MgScNS (P4/mmm)

This crystal was derived from MgScNO (P4/mmm) by replacing O by S.

We optimised the atoms and lattice with plane-wave r2SCAN in our DFT code, keeping the symmetry. We then ran the hybrid HSE06 (our DFT code) and RPA@r2SCAN (VASP) on the result. For comparison we relaxed it with PBEsol (VASP).

Computing times, on virtual CPUs of a shared AMD EPYC server
Method | k-points | One run
r2SCAN (our DFT code) | 8×8×5 | 18 s on 1 CPU
PBEsol (VASP) | 8×8×5 | not given
LAK (VASP) | 8×8×5 | not given
TASK (VASP) | 8×8×5 | not given
r2SCANh (VASP) | 5×5×3 | not given
HSE06 (our DFT code) | 5×5×3 | 15 s on 1 CPU
RPA@r2SCAN (VASP) | n/a | not given
One run is the wall time to compute the 4-atom cell from scratch, at fixed geometry with those k-points, plus any analysis of its bands, orbitals and charges, which differs between methods. The RPA's time for a cell covers about twenty starts of its program, on the primitive cell and several k-meshes, which count as one run.

The formation energy's elemental references include the S8 molecule. The RPA's numerical error is about 5 meV per atom in a crystal with a clear gap and 15 in one without, or at times three times that, so it doesn't resolve smaller differences.

The crystal is tetragonal, P4/mmm (No. 123), with a = 3.351 Å, c = 5.108 Å. Its sites are N 1b (0, 0, 1/2); S 1c (1/2, 1/2, 0); Mg 1a (0, 0, 0); Sc 1d (1/2, 1/2, 1/2). Mg has 4 S at 2.37 Å; Sc has 4 N at 2.37 and 2 S at 2.55 Å.

Band gap (eV): r2SCAN gives 0.96, HSE06 gives 1.63, PBEsol gives 0.51
Formation energy (eV/atom): r2SCAN gives −1.543, PBEsol gives −1.398, RPA@r2SCAN gives −1.564
Volume per atom (Å³): r2SCAN gives 14.34, PBEsol gives 14.12
Bulk modulus (GPa): PBEsol gives 125
Harmonic-mean electron mass (m_e): r2SCAN gives 0.380, PBEsol gives 0.341
Harmonic-mean hole mass (m_e): r2SCAN gives 0.36, PBEsol gives 0.31
Shear modulus (GPa): PBEsol gives 91
Debye temperature from elasticity (K): PBEsol gives 707

In r2SCAN the gap is indirect; the valence edge is mainly N p; the conduction edge is mainly Sc d.

At 0 K, r2SCAN finds it unstable, with imaginary vibration at the zone centre (down to 209i cm⁻¹).